Relaxed structures: Sc2Te3

Films of Sc2Te3 with (11-20) faces were cut to different thicknesses. Each has the bulk's composition, and bare surfaces. The in-plane lattice was held at the bulk's, and all atoms relaxed.

Sc2Te3 (R-3), relaxed in HSE06:
{"group": "R-3", "cell": {"a": 7.17, "c": 20.484}, "sites": [["Sc", "3a", 0, 0, 0], ["Sc", "3b", 0, 0, 0.5], ["Sc", "6c", 0, 0, 0.1727], ["Te", "18f", 0.0034, 0.6604, 0.751]]}

The (11-20) surface of Sc2Te3 (R-3), 3.5 Å film, relaxed in HSE06:
10
Lattice="10.7317 0.0195 0 -1.1646 7.8994 0 0 0 15.3802" pbc="T T F"
Te -0.036 6.386 6.449
Te 7.436 3.848 6.575
Te 4.416 1.358 6.898
Sc 7.278 1.224 7.556
Sc -0.582 3.95 7.69
Sc 4.784 3.959 7.69
Sc 2.289 6.695 7.824
Te 5.151 6.561 8.483
Te 2.131 4.071 8.805
Te 9.604 1.533 8.931

The (11-20) surface of Sc2Te3 (R-3), 3.5 Å film, relaxed in PBEsol:
10
Lattice="10.5543 0 0 -1.1595 7.7763 0 0 0 15.3802" pbc="T T F"
Te -0.106 6.369 6.538
Te 7.316 3.84 6.584
Te 4.305 1.307 6.885
Sc 7.168 1.198 7.494
Sc -0.58 3.888 7.69
Sc 4.697 3.888 7.69
Sc 2.227 6.579 7.886
Te 5.09 6.47 8.495
Te 9.5 1.408 8.842
Te 2.079 3.936 8.796

The (11-20) surface of Sc2Te3 (R-3), 3.5 Å film, relaxed in r2SCAN:
10
Lattice="10.752 0.0267 0 -1.1615 7.9115 0 0 0 15.3802" pbc="T T F"
Te -0.014 6.388 6.423
Te 7.458 3.861 6.557
Te 4.393 1.364 6.936
Sc 7.289 1.237 7.553
Sc -0.581 3.956 7.69
Sc 4.795 3.969 7.69
Sc 2.302 6.701 7.827
Te 5.198 6.574 8.445
Te 2.132 4.077 8.823
Te 9.604 1.55 8.958

The (11-20) surface of Sc2Te3 (R-3), 7.0 Å film, relaxed in HSE06:
20
Lattice="10.7317 0.0195 0 -1.1646 7.8994 0 0 0 18.9008" pbc="T T F"
Te 4.415 1.364 6.45
Te -0.103 6.641 6.359
Te 7.355 3.82 6.53
Sc 6.953 1.303 7.776
Sc 9.897 4.433 7.756
Sc 2.215 6.931 7.801
Sc 4.813 3.746 7.923
Te 2.007 4.042 8.443
Te 5.162 6.519 8.526
Te 9.685 1.561 8.678
Te 5.831 2.418 10.223
Te 9.189 5.36 10.375
Te 1.612 7.817 10.458
Sc -0.03 0.214 10.978
Sc 8.562 2.676 11.125
Sc 1.404 4.928 11.1
Sc 4.454 7.446 11.145
Te 8.161 0.159 12.371
Te 0.369 2.595 12.451
Te 3.722 5.218 12.541

The (11-20) surface of Sc2Te3 (R-3), 7.0 Å film, relaxed in PBEsol:
20
Lattice="10.5543 0 0 -1.1595 7.7763 0 0 0 18.9008" pbc="T T F"
Te 4.28 1.353 6.496
Te 7.177 3.827 6.546
Te -0.193 6.661 6.521
Sc 6.818 1.328 7.788
Sc 9.664 4.362 7.803
Sc 2.19 6.808 7.841
Sc 4.675 3.702 7.991
Te 1.908 3.938 8.428
Te 5.137 6.428 8.492
Te 9.529 1.507 8.654
Te 5.722 2.382 10.247
Te 8.955 5.237 10.409
Te 1.63 7.726 10.472
Sc 0.022 0.186 10.909
Sc 8.434 2.56 11.113
Sc 1.348 4.857 11.06
Sc 4.428 7.302 11.098
Te 8.074 0.061 12.355
Te 0.417 2.535 12.405
Te 3.731 5.004 12.38

The (11-20) surface of Sc2Te3 (R-3), 7.0 Å film, relaxed in r2SCAN:
20
Lattice="10.752 0.0267 0 -1.1615 7.9115 0 0 0 18.9008" pbc="T T F"
Te -0.092 6.642 6.36
Te 4.412 1.368 6.45
Te 7.378 3.84 6.519
Sc 6.962 1.32 7.776
Sc 9.916 4.435 7.759
Sc 2.235 6.939 7.799
Sc 4.823 3.765 7.913
Te 2.017 4.042 8.455
Te 5.199 6.536 8.529
Te 9.703 1.548 8.684
Te 5.844 2.448 10.217
Te 9.187 5.371 10.372
Te 1.617 7.839 10.446
Sc -0.028 0.204 10.988
Sc 8.585 2.676 11.125
Sc 1.399 4.941 11.102
Sc 4.47 7.472 11.142
Te 8.169 0.156 12.382
Te 0.383 2.601 12.45
Te 3.726 5.239 12.541

The (11-20) surface of Sc2Te3 (R-3), 10.6 Å film, relaxed in HSE06:
30
Lattice="10.7317 0.0195 0 -1.1646 7.8994 0 0 0 22.4214" pbc="T T F"
Te 0.08 6.346 6.113
Te 4.423 1.387 6.449
Te 7.418 3.809 6.479
Sc 10.042 4.228 7.645
Sc 2.271 6.852 7.675
Sc 6.979 1.333 7.785
Sc 4.845 3.836 7.787
Te 2.072 4.044 8.649
Te 5.113 6.59 8.67
Te 9.669 1.46 8.843
Te 5.852 2.632 10.136
Te 9.054 5.332 10.061
Te 2.663 0.045 10.167
Sc 0 0 11.211
Sc 5.366 0.01 11.211
Sc 1.052 5.175 11.155
Sc 8.515 2.744 11.266
Te 3.715 5.287 12.285
Te 6.904 7.874 12.254
Te 0.513 2.587 12.361
Te -0.102 6.459 13.579
Te 4.454 1.329 13.751
Te 7.495 3.875 13.772
Sc 4.722 4.083 14.635
Sc 2.588 6.586 14.636
Sc 7.296 1.067 14.746
Sc -0.475 3.691 14.776
Te 2.149 4.11 15.942
Te 5.144 6.532 15.972
Te 9.487 1.573 16.309

The (11-20) surface of Sc2Te3 (R-3), 10.6 Å film, relaxed in PBEsol:
30
Lattice="10.5543 0 0 -1.1595 7.7763 0 0 0 22.4214" pbc="T T F"
Te 0.079 6.246 6.208
Te 4.309 1.321 6.523
Te 7.302 3.777 6.536
Sc 9.885 4.1 7.712
Sc 4.754 3.773 7.8
Sc 2.28 6.677 7.75
Sc 6.85 1.318 7.854
Te 2.046 3.905 8.74
Te 5.096 6.455 8.741
Te 9.531 1.368 8.854
Te 2.619 0.089 10.146
Te 8.844 5.226 10.067
Te 5.734 2.624 10.17
Sc 0 0 11.211
Sc 5.277 0 11.211
Sc 1.003 5.128 11.16
Sc 8.392 2.648 11.261
Te 3.661 5.152 12.251
Te 6.776 7.687 12.275
Te 0.551 2.55 12.355
Te -0.136 6.409 13.567
Te 4.299 1.321 13.68
Te 7.349 3.871 13.681
Sc 4.641 4.004 14.621
Sc 2.545 6.458 14.567
Sc 7.114 1.099 14.671
Sc -0.491 3.676 14.709
Te 2.093 4 15.885
Te 5.086 6.455 15.898
Te 9.315 1.53 16.213

The (11-20) surface of Sc2Te3 (R-3), 10.6 Å film, relaxed in r2SCAN:
30
Lattice="10.752 0.0267 0 -1.1615 7.9115 0 0 0 22.4214" pbc="T T F"
Te 0.085 6.357 6.12
Te 4.417 1.393 6.444
Te 7.435 3.833 6.471
Sc 10.057 4.234 7.645
Sc 2.294 6.864 7.671
Sc 6.989 1.348 7.78
Sc 4.852 3.852 7.78
Te 2.079 4.047 8.651
Te 5.146 6.606 8.665
Te 9.686 1.454 8.835
Te 5.865 2.645 10.13
Te 9.07 5.345 10.059
Te 2.667 0.049 10.154
Sc 0 0 11.211
Sc 5.376 0.013 11.211
Sc 1.056 5.188 11.154
Sc 8.534 2.751 11.267
Te 3.725 5.293 12.291
Te 6.924 7.89 12.267
Te 0.521 2.593 12.362
Te -0.096 6.484 13.587
Te 4.444 1.333 13.756
Te 7.511 3.891 13.771
Sc 4.738 4.086 14.642
Sc 2.601 6.59 14.642
Sc 7.296 1.074 14.751
Sc -0.467 3.704 14.776
Te 2.156 4.105 15.95
Te 5.173 6.545 15.977
Te 9.505 1.581 16.302

The (11-20) surface of Sc2Te3 (R-3), 14.1 Å film, relaxed in HSE06:
40
Lattice="10.7317 0.0195 0 -1.1646 7.8994 0 0 0 25.9419" pbc="T T F"
Te 0.083 6.36 6.074
Te 4.421 1.376 6.402
Te 7.417 3.803 6.449
Sc 10.033 4.265 7.624
Sc 2.272 6.851 7.646
Sc 6.971 1.322 7.744
Sc 4.838 3.818 7.754
Te 2.065 4.054 8.636
Te 5.123 6.568 8.623
Te 9.671 1.484 8.798
Te 9.059 5.386 10.038
Te 2.661 0.06 10.129
Te 5.831 2.588 10.091
Sc 1.087 5.21 11.145
Sc 10.712 0.093 11.164
Sc 8.497 2.779 11.187
Sc 4.216 7.823 11.176
Te 8.052 0.05 12.296
Te 0.436 2.676 12.388
Te 3.698 5.271 12.418
Te -0.079 6.588 13.524
Te 4.347 1.284 13.554
Te 7.463 3.929 13.646
Sc 7.018 1.2 14.755
Sc 4.803 3.886 14.778
Sc 10.135 4.056 14.766
Sc 2.532 6.649 14.797
Te 2.122 3.9 15.813
Te 9.684 1.391 15.851
Te 5.292 6.492 15.904
Te 5.844 2.495 17.144
Te 9.227 5.31 17.319
Te 1.554 7.805 17.306
Sc 10.677 0.161 18.188
Sc 8.544 2.657 18.198
Sc 1.347 5.008 18.296
Sc 4.317 7.614 18.318
Te 8.098 0.176 19.493
Te 0.362 2.583 19.54
Te 3.536 5.499 19.867

The (11-20) surface of Sc2Te3 (R-3), 14.1 Å film, relaxed in PBEsol:
40
Lattice="10.5543 0 0 -1.1595 7.7763 0 0 0 25.9419" pbc="T T F"
Te 0.074 6.272 6.214
Te 4.304 1.315 6.513
Te 7.298 3.774 6.538
Sc 9.875 4.135 7.722
Sc 6.841 1.31 7.846
Sc 4.744 3.759 7.8
Sc 2.28 6.678 7.756
Te 5.108 6.439 8.724
Te 9.534 1.39 8.839
Te 2.037 3.918 8.76
Te 2.618 0.103 10.144
Te 8.843 5.272 10.076
Te 5.714 2.588 10.16
Sc 10.539 0.057 11.196
Sc 8.38 2.674 11.218
Sc 1.029 5.161 11.184
Sc 4.135 7.703 11.209
Te 6.765 7.757 12.346
Te 0.482 2.621 12.405
Te 3.642 5.14 12.387
Te 4.215 1.267 13.537
Te 7.327 3.908 13.596
Te -0.104 6.524 13.554
Sc 6.872 1.214 14.724
Sc 4.712 3.831 14.746
Sc 9.957 3.961 14.733
Sc 2.509 6.503 14.758
Te 9.538 1.301 15.782
Te 2.08 3.785 15.798
Te 5.249 6.392 15.866
Te 5.718 2.498 17.103
Te 8.984 5.226 17.218
Te 1.5 7.746 17.182
Sc 10.508 0.129 18.142
Sc 8.41 2.578 18.096
Sc 1.258 4.986 18.185
Sc 4.217 7.53 18.22
Te 7.954 0.114 19.403
Te 0.393 2.573 19.429
Te 3.464 5.392 19.728

The (11-20) surface of Sc2Te3 (R-3), 14.1 Å film, relaxed in r2SCAN:
40
Lattice="10.752 0.0267 0 -1.1615 7.9115 0 0 0 25.9419" pbc="T T F"
Te 0.085 6.375 6.081
Te 4.414 1.384 6.395
Te 7.433 3.828 6.435
Sc 10.048 4.269 7.618
Sc 2.294 6.863 7.639
Sc 6.98 1.338 7.734
Sc 4.846 3.837 7.742
Te 2.072 4.057 8.631
Te 5.156 6.586 8.614
Te 9.689 1.476 8.786
Te 9.073 5.396 10.031
Te 2.665 0.062 10.114
Te 5.846 2.605 10.08
Sc 1.093 5.218 11.139
Sc 10.733 0.095 11.158
Sc 8.52 2.782 11.182
Sc 4.23 7.841 11.172
Te 8.068 0.051 12.302
Te 0.445 2.677 12.384
Te 3.708 5.28 12.413
Te -0.075 6.6 13.529
Te 4.35 1.292 13.558
Te 7.48 3.945 13.64
Sc 7.027 1.213 14.76
Sc 4.815 3.901 14.783
Sc 10.155 4.067 14.77
Sc 2.541 6.662 14.803
Te 2.131 3.907 15.827
Te 9.701 1.39 15.861
Te 5.313 6.511 15.911
Te 5.859 2.52 17.156
Te 9.23 5.321 17.327
Te 1.561 7.824 17.311
Sc 10.702 0.159 18.2
Sc 8.567 2.658 18.208
Sc 1.34 5.017 18.303
Sc 4.338 7.638 18.324
Te 8.114 0.168 19.507
Te 0.381 2.585 19.547
Te 3.549 5.505 19.861
